Relaxed structures: Ti5Ru4Pd

One point defect at a time was put into Ti5Ru4Pd: Ti vacancy (site 2 of 3); Ru vacancy (site 1 of 2); Pd vacancy. The perfect cell has 40 atoms. Its lattice was held, and the atoms relaxed.

Ti5Ru4Pd (P4/mmm), relaxed in PBEsol:
{"group": "P4/mmm", "cell": {"a": 3.06, "c": 15.329}, "sites": [["Pd", "1d", 0.5, 0.5, 0.5], ["Ru", "2h", 0.5, 0.5, 0.0991], ["Ru", "2h", 0.5, 0.5, 0.298], ["Ti", "1a", 0, 0, 0], ["Ti", "2g", 0, 0, 0.1976], ["Ti", "2g", 0, 0, 0.3936]]}

A neutral Ti vacancy (site 2 of 3) in Ti5Ru4Pd (P4/mmm), 40-atom cell, relaxed in r2SCAN:
{"group": "I4mm", "cell": {"a": 6.165, "c": 30.82}, "sites": [["Pd", "8c", 0.2469, 0.2469, 0.2495], ["Ru", "8c", 0.2477, 0.2477, 0.6496], ["Ru", "8c", 0.2488, 0.2488, 0.55], ["Ru", "8c", 0.2493, 0.2493, 0.9506], ["Ru", "8c", 0.2498, 0.2498, 0.8505], ["Ti", "2a", 0, 0, 0.0041], ["Ti", "2a", 0, 0, 0.1919], ["Ti", "2a", 0, 0, 0.303], ["Ti", "2a", 0, 0, 0.4023], ["Ti", "2a", 0, 0, 0.5018], ["Ti", "2a", 0, 0, 0.5979], ["Ti", "2a", 0, 0, 0.695], ["Ti", "2a", 0, 0, 0.8025], ["Ti", "2a", 0, 0, 0.9025], ["Ti", "4b", 0, 0.5, 0.0011], ["Ti", "4b", 0, 0.5, 0.0981], ["Ti", "4b", 0, 0.5, 0.1952], ["Ti", "4b", 0, 0.5, 0.303], ["Ti", "4b", 0, 0.5, 0.4019]]}

A neutral Ti vacancy (site 2 of 3) in Ti5Ru4Pd (P4/mmm), 40-atom cell, relaxed in PBEsol:
{"group": "I4mm", "cell": {"a": 6.12, "c": 30.658}, "sites": [["Pd", "8c", 0.2469, 0.2469, 0.2494], ["Ru", "8c", 0.2484, 0.2484, 0.6492], ["Ru", "8c", 0.2492, 0.2492, 0.9508], ["Ru", "8c", 0.2496, 0.2496, 0.5501], ["Ru", "8c", 0.2498, 0.2498, 0.8507], ["Ti", "2a", 0, 0, 0.0039], ["Ti", "2a", 0, 0, 0.1921], ["Ti", "2a", 0, 0, 0.3033], ["Ti", "2a", 0, 0, 0.4024], ["Ti", "2a", 0, 0, 0.5018], ["Ti", "2a", 0, 0, 0.5979], ["Ti", "2a", 0, 0, 0.6949], ["Ti", "2a", 0, 0, 0.8025], ["Ti", "2a", 0, 0, 0.9025], ["Ti", "4b", 0, 0.5, 0.0012], ["Ti", "4b", 0, 0.5, 0.0982], ["Ti", "4b", 0, 0.5, 0.1951], ["Ti", "4b", 0, 0.5, 0.3031], ["Ti", "4b", 0, 0.5, 0.4019]]}

A neutral Ru vacancy (site 1 of 2) in Ti5Ru4Pd (P4/mmm), 40-atom cell, relaxed in r2SCAN:
{"group": "I4mm", "cell": {"a": 6.165, "c": 30.82}, "sites": [["Pd", "2a", 0, 0, 0.5002], ["Pd", "2a", 0, 0, 0.9993], ["Pd", "4b", 0, 0.5, 0.4999], ["Ru", "2a", 0, 0, 0.1004], ["Ru", "2a", 0, 0, 0.2], ["Ru", "2a", 0, 0, 0.3998], ["Ru", "2a", 0, 0, 0.6009], ["Ru", "2a", 0, 0, 0.7014], ["Ru", "2a", 0, 0, 0.7998], ["Ru", "2a", 0, 0, 0.8982], ["Ru", "4b", 0, 0.5, 0.1008], ["Ru", "4b", 0, 0.5, 0.2006], ["Ru", "4b", 0, 0.5, 0.2998], ["Ru", "4b", 0, 0.5, 0.3992], ["Ti", "8c", 0.2447, 0.2447, 0.3475], ["Ti", "8c", 0.2449, 0.2449, 0.2512], ["Ti", "8c", 0.249, 0.249, 0.9463], ["Ti", "8c", 0.2494, 0.2494, 0.6519], ["Ti", "8c", 0.2499, 0.2499, 0.0531]]}

A neutral Ru vacancy (site 1 of 2) in Ti5Ru4Pd (P4/mmm), 40-atom cell, relaxed in PBEsol:
{"group": "I4mm", "cell": {"a": 6.12, "c": 30.658}, "sites": [["Pd", "2a", 0, 0, 0.5002], ["Pd", "2a", 0, 0, 0.9993], ["Pd", "4b", 0, 0.5, 0.4998], ["Ru", "2a", 0, 0, 0.1006], ["Ru", "2a", 0, 0, 0.2001], ["Ru", "2a", 0, 0, 0.3997], ["Ru", "2a", 0, 0, 0.6012], ["Ru", "2a", 0, 0, 0.7016], ["Ru", "2a", 0, 0, 0.7996], ["Ru", "2a", 0, 0, 0.8978], ["Ru", "4b", 0, 0.5, 0.101], ["Ru", "4b", 0, 0.5, 0.2008], ["Ru", "4b", 0, 0.5, 0.2997], ["Ru", "4b", 0, 0.5, 0.3988], ["Ti", "8c", 0.2447, 0.2447, 0.3475], ["Ti", "8c", 0.2449, 0.2449, 0.2512], ["Ti", "8c", 0.249, 0.249, 0.9461], ["Ti", "8c", 0.2494, 0.2494, 0.6519], ["Ti", "8c", 0.2499, 0.2499, 0.0533]]}

A neutral Pd vacancy in Ti5Ru4Pd (P4/mmm), 40-atom cell, relaxed in r2SCAN (doubtful: the result may have an error that comes from the set-up or the analysis):
{"group": "I4/mmm", "cell": {"a": 6.165, "c": 30.82}, "sites": [["Pd", "2a", 0, 0, 0], ["Pd", "4c", 0, 0.5, 0], ["Ru", "4e", 0, 0, 0.0985], ["Ru", "4e", 0, 0, 0.1997], ["Ru", "4e", 0, 0, 0.2996], ["Ru", "4e", 0, 0, 0.3992], ["Ru", "8g", 0, 0.5, 0.0999], ["Ru", "8g", 0, 0.5, 0.2001], ["Ti", "8f", 0.25, 0.25, 0.25], ["Ti", "16m", 0.2422, 0.2422, 0.4486], ["Ti", "16m", 0.249, 0.249, 0.1505]]}

A neutral Pd vacancy in Ti5Ru4Pd (P4/mmm), 40-atom cell, relaxed in PBEsol (doubtful: the result may have an error that comes from the set-up or the analysis):
{"group": "I4/mmm", "cell": {"a": 6.12, "c": 30.658}, "sites": [["Pd", "2a", 0, 0, 0], ["Pd", "4c", 0, 0.5, 0], ["Ru", "4e", 0, 0, 0.0984], ["Ru", "4e", 0, 0, 0.1998], ["Ru", "4e", 0, 0, 0.2995], ["Ru", "4e", 0, 0, 0.3989], ["Ru", "8g", 0, 0.5, 0.1], ["Ru", "8g", 0, 0.5, 0.2001], ["Ti", "8f", 0.25, 0.25, 0.25], ["Ti", "16m", 0.2421, 0.2421, 0.4486], ["Ti", "16m", 0.249, 0.249, 0.1504]]}
